Relaxed structures: Ba2BiSbO4Cl2

One point defect at a time was put into Ba2BiSbO4Cl2: Cl vacancy (4-fold site); Ba vacancy (site 1 of 2); Bi-on-Ba antisite (site 2 of 2). The perfect cell has 30 atoms. Its lattice was held, and the atoms relaxed.

Ba2BiSbO4Cl2 (Amm2), relaxed in r2SCAN (VASP):
{"group": "Amm2", "cell": {"a": 5.631, "b": 5.888, "c": 12.982}, "sites": [["Ba", "2a", 0, 0, 0.3803], ["Ba", "2b", 0.5, 0, 0.6258], ["Bi", "2a", 0, 0, 0.0777], ["Cl", "2a", 0, 0, 0.7402], ["Cl", "2b", 0.5, 0, 0.2472], ["O", "8f", 0.2574, 0.221, 0.9993], ["Sb", "2b", 0.5, 0, 0.9317]]}

A neutral Cl vacancy (4-fold site) in Ba2BiSbO4Cl2 (Amm2), 30-atom cell, spin-polarized, relaxed in r2SCAN (VASP):
29
Lattice="-5.8885 0 5.6307 2.9442 -6.4912 5.6307 2.9442 6.4912 5.6307" pbc="T T T"
Bi 0.086 -1.027 1.394
O 1.324 0.035 2.847
O -1.274 -0.03 2.875
Cl 0 -3.224 4.223
Sb 0 0.883 4.223
O -1.324 0.035 5.599
O 1.274 -0.03 5.571
O -4.566 0.052 5.57
Ba 0.074 -4.985 7.044
Cl 2.947 -3.121 7.031
Ba 2.87 1.506 7.033
Ba -2.944 1.592 7.038
Cl -0.003 3.37 7.046
Bi -0.086 -1.027 7.052
O 1.271 0.007 8.515
O -1.323 0.052 8.507
Cl -0.01 -3.196 9.832
Ba -2.955 -1.621 9.842
Ba 2.944 -1.628 9.854
Sb -0.002 0.896 9.874
Cl -2.934 3.295 9.875
Ba 0.011 4.87 9.865
O -1.306 -0.001 11.22
O 1.302 0.018 11.243
O 4.617 0.007 11.193
Bi 0 -1.016 12.669
O -1.302 0.018 14.095
O 1.306 -0.001 14.118
Sb 0.002 0.896 15.464

A neutral Cl vacancy (4-fold site) in Ba2BiSbO4Cl2 (Amm2), 30-atom cell, spin-polarized, relaxed in PBEsol (VASP):
29
Lattice="-5.8295 0 5.6076 2.9147 -6.367 5.6076 2.9147 6.367 5.6076" pbc="T T T"
Bi 0.071 -1.035 1.389
O 1.326 0.025 2.835
O -1.285 -0.021 2.855
Cl 0 -3.161 4.206
Sb 0 0.893 4.206
O -4.504 0.04 5.551
O -1.326 0.025 5.576
O 1.285 -0.021 5.557
Ba 0.07 -4.878 7.012
Cl 2.927 -3.068 7.009
Bi -0.071 -1.035 7.022
Ba 2.844 1.489 7.007
Ba -2.915 1.555 7.009
Cl -0.012 3.299 7.01
O -1.326 0.04 8.468
O 1.282 0.007 8.473
Cl -0.014 -3.139 9.792
Ba -2.923 -1.593 9.817
Ba 2.915 -1.603 9.813
Sb -0.001 0.908 9.828
Cl -2.901 3.228 9.835
Ba 0.008 4.774 9.81
O -1.312 0.011 11.181
O 1.308 0.022 11.196
O 4.547 0.007 11.153
Bi 0 -1.015 12.617
O -1.308 0.022 14.038
O 1.312 0.011 14.053
Sb 0.001 0.908 15.406

A neutral Ba vacancy (site 1 of 2) in Ba2BiSbO4Cl2 (Amm2), 30-atom cell, relaxed in r2SCAN (VASP):
29
Lattice="-5.8885 0 5.6307 2.9442 -6.4912 5.6307 2.9442 6.4912 5.6307" pbc="T T T"
O 1.283 -0.21 2.838
O -1.356 0.043 2.852
Cl 0 -2.869 4.223
Sb 0 0.028 4.223
O -4.675 -0.098 5.43
O -1.283 -0.21 5.608
O 1.356 0.043 5.594
Bi 2.889 5.448 6.802
Ba -0.027 -4.863 7.032
Cl -2.944 -3.114 7.038
Ba 2.971 1.628 7.045
Cl 0.195 3.494 6.997
Cl 2.749 -2.997 7.08
Bi 0.055 -1.043 7.275
O 1.357 0.149 8.483
O -1.213 -0.098 8.647
Cl 0.089 -3.103 9.707
Ba -0.166 4.8 9.823
Ba -2.778 -1.691 9.885
Ba 2.944 -1.564 9.854
Sb -0.026 0.948 9.903
Cl -3.033 3.388 10
O 1.28 0.036 11.188
O 4.531 0.149 11.224
O -1.311 0.086 11.301
Bi 0 -1.012 12.669
O 1.311 0.086 14.037
O -1.28 0.036 14.15
Sb 0.026 0.948 15.435

A neutral Ba vacancy (site 1 of 2) in Ba2BiSbO4Cl2 (Amm2), 30-atom cell, relaxed in PBEsol (VASP):
29
Lattice="-5.8295 0 5.6076 2.9147 -6.367 5.6076 2.9147 6.367 5.6076" pbc="T T T"
O 1.3 -0.185 2.819
O -1.361 0.024 2.823
Cl 0 -2.81 4.206
Sb 0 0.009 4.206
O -4.599 -0.065 5.427
O -1.3 -0.185 5.592
O 1.361 0.024 5.589
Bi 2.868 5.32 6.775
Ba -0.028 -4.775 7.005
Cl -2.915 -3.067 7.009
Cl 2.7 -2.918 7.038
Ba 2.943 1.592 7.014
Cl 0.215 3.449 6.981
Bi 0.047 -1.047 7.244
O 1.36 0.142 8.457
O -1.231 -0.065 8.592
Cl 0.076 -3.041 9.657
Ba -2.748 -1.659 9.834
Ba 2.915 -1.544 9.813
Ba -0.167 4.708 9.792
Sb -0.026 0.955 9.862
Cl -2.991 3.326 9.969
O 1.287 0.034 11.155
O -1.316 0.071 11.249
O 4.469 0.142 11.17
Bi 0 -1.026 12.617
O 1.316 0.071 13.985
O -1.287 0.034 14.079
Sb 0.026 0.955 15.372

A neutral Bi-on-Ba antisite (site 2 of 2) in Ba2BiSbO4Cl2 (Amm2), 30-atom cell, spin-polarized, relaxed in r2SCAN (VASP):
30
Lattice="-5.8885 0 5.6307 2.9442 -6.4912 5.6307 2.9442 6.4912 5.6307" pbc="T T T"
O -1.294 -0.001 2.854
O 1.299 -0.038 2.861
Sb -0.05 0.875 4.221
O -4.59 -0.01 5.601
O -1.29 -0.015 5.595
O 1.306 -0.046 5.593
Ba 0 -4.933 7.038
Cl -2.984 -3.077 7.044
Cl 2.984 -3.077 7.032
Bi 0 -1.091 7.038
Ba -2.968 1.576 6.985
Cl 0 3.31 7.038
Bi 2.929 5.438 7.005
Ba 2.968 1.576 7.092
O -1.306 -0.046 8.484
O 1.29 -0.015 8.482
Cl 0.108 -3.256 9.846
Ba 2.955 -1.667 9.848
Bi -2.944 -0.989 9.854
Sb 0.05 0.875 9.856
Cl 2.836 3.235 9.861
Cl -2.944 3.279 9.854
Ba -0.011 4.824 9.859
O -1.299 -0.038 11.216
O 1.294 -0.001 11.223
O 4.58 -0.016 11.215
Bi 0.015 -1.053 12.702
O -1.298 -0.01 14.107
O 1.308 -0.016 14.123
Sb 0 0.897 15.484

A neutral Bi-on-Ba antisite (site 2 of 2) in Ba2BiSbO4Cl2 (Amm2), 30-atom cell, spin-polarized, relaxed in PBEsol (VASP):
30
Lattice="-5.8295 0 5.6076 2.9147 -6.367 5.6076 2.9147 6.367 5.6076" pbc="T T T"
O -1.244 0.024 2.823
O 1.392 -0.064 2.88
Sb 0.014 0.888 4.195
O 1.39 -0.073 5.529
O -1.272 0.01 5.537
O -4.506 0.018 5.579
Ba -2.907 1.543 6.947
Ba 0 -4.846 7.009
Cl -2.974 -2.978 7.043
Cl 2.974 -2.978 6.976
Bi 0 -1.079 7.009
Cl 0 3.239 7.009
Bi 2.935 5.311 6.972
Ba 2.907 1.543 7.072
O -1.39 -0.073 8.49
O 1.272 0.01 8.482
Cl 0.074 -3.159 9.804
Ba 2.909 -1.625 9.818
Bi -2.915 -1.161 9.813
Sb -0.014 0.888 9.824
Cl -2.915 3.198 9.813
Cl 2.841 3.208 9.823
Ba 0.005 4.742 9.808
O -1.392 -0.064 11.139
O 1.244 0.024 11.196
O 4.525 -0.028 11.16
Bi -0.02 -1.056 12.655
O -1.324 0.018 14.048
O 1.305 -0.028 14.074
Sb 0 0.915 15.421
